Relaxed structures: RbBr

One point defect at a time was put into RbBr: Br vacancy; Rb vacancy; Rb interstitial. The perfect cell has 32 atoms. Its lattice was held, and the atoms relaxed.

RbBr (Fm-3m), relaxed in PBEsol (Quantum ESPRESSO):
{"group": "Fm-3m", "cell": {"a": 6.814}, "sites": [["Br", "4b", 0, 0, 0.5], ["Rb", "4a", 0, 0, 0]]}

A neutral Br vacancy in RbBr (Fm-3m), 32-atom cell, spin-polarized, relaxed in PBEsol (Quantum ESPRESSO):
{"group": "Im-3m", "cell": {"a": 13.628}, "sites": [["Br", "6b", 0, 0, 0.5], ["Br", "24h", 0, 0.2499, 0.2499], ["Rb", "8c", 0.25, 0.25, 0.25], ["Rb", "12d", 0, 0.25, 0.5], ["Rb", "12e", 0, 0, 0.2508]]}

A neutral Rb vacancy in RbBr (Fm-3m), 32-atom cell, spin-polarized, relaxed in PBEsol (Quantum ESPRESSO):
{"group": "Im-3m", "cell": {"a": 13.628}, "sites": [["Br", "8c", 0.25, 0.25, 0.25], ["Br", "12d", 0, 0.25, 0.5], ["Br", "12e", 0, 0, 0.2583], ["Rb", "6b", 0, 0, 0.5], ["Rb", "24h", 0, 0.2481, 0.2481]]}

A neutral Rb interstitial in RbBr (Fm-3m), 32-atom cell, spin-polarized, relaxed in PBEsol (Quantum ESPRESSO):
{"group": "I-43m", "cell": {"a": 13.628}, "sites": [["Br", "8c", 0.1313, 0.1313, 0.1313], ["Br", "24g", 0.1177, 0.3724, 0.3724], ["Rb", "2a", 0, 0, 0], ["Rb", "8c", 0.1461, 0.1461, 0.8539], ["Rb", "24g", 0.1216, 0.1216, 0.3755]]}
